Relaxed structures: HfW2Mo3N6

Hydrostatic pressure was applied to HfW2Mo3N6. The atoms and the lattice relaxed at each pressure.

HfW2Mo3N6 (P-3m1), at 2 GPa, relaxed in PBEsol (VASP):
{"group": "P-3m1", "cell": {"a": 2.854, "c": 17.132}, "sites": [["Hf", "1a", 0, 0, 0], ["Mo", "1b", 0, 0, 0.5], ["Mo", "2c", 0, 0, 0.1694], ["N", "2d", "1/3", "2/3", 0.2536], ["N", "2d", "1/3", "2/3", 0.5827], ["N", "2d", "1/3", "2/3", 0.9116], ["W", "2c", 0, 0, 0.3351]]}

HfW2Mo3N6 (P-3m1), at 4 GPa, relaxed in PBEsol (VASP):
{"group": "P-3m1", "cell": {"a": 2.848, "c": 17.111}, "sites": [["Hf", "1a", 0, 0, 0], ["Mo", "1b", 0, 0, 0.5], ["Mo", "2c", 0, 0, 0.1694], ["N", "2d", "1/3", "2/3", 0.2536], ["N", "2d", "1/3", "2/3", 0.5827], ["N", "2d", "1/3", "2/3", 0.9116], ["W", "2c", 0, 0, 0.3351]]}

HfW2Mo3N6 (P-3m1), at 6 GPa, relaxed in PBEsol (VASP):
{"group": "P-3m1", "cell": {"a": 2.842, "c": 17.09}, "sites": [["Hf", "1a", 0, 0, 0], ["Mo", "1b", 0, 0, 0.5], ["Mo", "2c", 0, 0, 0.1693], ["N", "2d", "1/3", "2/3", 0.2535], ["N", "2d", "1/3", "2/3", 0.5827], ["N", "2d", "1/3", "2/3", 0.9116], ["W", "2c", 0, 0, 0.3351]]}

HfW2Mo3N6 (P-3m1), at 8 GPa, relaxed in PBEsol (VASP):
{"group": "P-3m1", "cell": {"a": 2.837, "c": 17.071}, "sites": [["Hf", "1a", 0, 0, 0], ["Mo", "1b", 0, 0, 0.5], ["Mo", "2c", 0, 0, 0.1693], ["N", "2d", "1/3", "2/3", 0.2535], ["N", "2d", "1/3", "2/3", 0.5827], ["N", "2d", "1/3", "2/3", 0.9117], ["W", "2c", 0, 0, 0.3351]]}
